Crystal record: WCrPt2 (Cmmm)

WCrPt2 was built from WMoPt2 (Cmmm) by replacing Mo by Cr.

r2SCAN: meta-GGA DFT (VASP), gave the structure
PBEsol: plane-wave DFT (VASP), relaxed for itself
optB86b-vdW+SOC: plane-wave DFT (VASP), at the r2SCAN geometry

Computing times, on virtual CPUs of a shared Intel Xeon server
Method | k-points | One run
r2SCAN (VASP) | 8×8×13 | not given
r2SCAN (GPAW) | 8×8×13 | 6 min on 4 CPUs
PBEsol (VASP) | 8×8×13 | not given
optB86b-vdW+SOC (VASP) | 8×8×13 | not given
rSCAN (VASP) | 8×8×13 | not given
PBEsol+DMFT (w2dynamics) | 16×10×10 | not given
One run is the wall time to compute the 4-atom cell from scratch, at fixed geometry with those k-points, plus any analysis of its bands, orbitals and charges, which differs between methods. DMFT's k-points and times are for primitive cells, which can have fewer atoms, and one run covers its bands and all the iterations of its loop.

r2SCAN tends to overstate a metal's moments. The density of states is a broadened average over interpolated bands, and can be 20% or more from the value at the Fermi level itself. Bulk WCrPt2 was computed with parallel spins. At its relaxed geometry under PBEsol, the lower of two antiparallel starts ends about 180 meV per magnetic atom lower, so the moment, gap and stability given are not the ground state's. That test may not hold for r2SCAN, which finds much larger moments.

{"space_group": "Cmmm (No. 65)", "abc_angstrom": [5.471, 7.905, 2.771], "angles": [90, 90, 90], "sites": [["Cr", "2b", 0, 0.5, 0], ["W", "2a", 0, 0, 0], ["Pt", "4f", 0.25, 0.25, 0.5]]}

At 0 K, PBEsol finds no imaginary vibration at the zone centre, though the machine-learned potential SevenNet-l3i5 finds it unstable, with imaginary vibration in a supercell of 64 atoms (down to 39i cm⁻¹).

Formation energy (eV/atom): r2SCAN gives −0.188, PBEsol gives −0.161
Spin moment per atom (μB): r2SCAN gives 0.67, PBEsol gives 0.40, optB86b-vdW+SOC gives 0.45
Volume per atom (Å³): r2SCAN gives 14.98, PBEsol gives 14.32
Bulk modulus (GPa): r2SCAN gives 233, PBEsol gives 276
Density of states at E_F (states/eV per atom): r2SCAN gives 0.82, PBEsol gives 0.92, optB86b-vdW+SOC gives 0.96
Shear modulus (GPa): r2SCAN gives 123, PBEsol gives 155

It has no band gap in r2SCAN, and the states at the Fermi level are mainly Cr d, Pt d and W d. Dynamical mean-field theory (PBEsol+DMFT in w2dynamics; U = 4.5 eV and J = 0.7 eV on Cr d) describes the paramagnet at 600 K. Such results depend on U and J. The paramagnet is a bad metal, in which d electrons of Cr scatter too strongly to form quasiparticles, so it has no mass enhancement. It has unscreened d moments of up to 2.8 μB.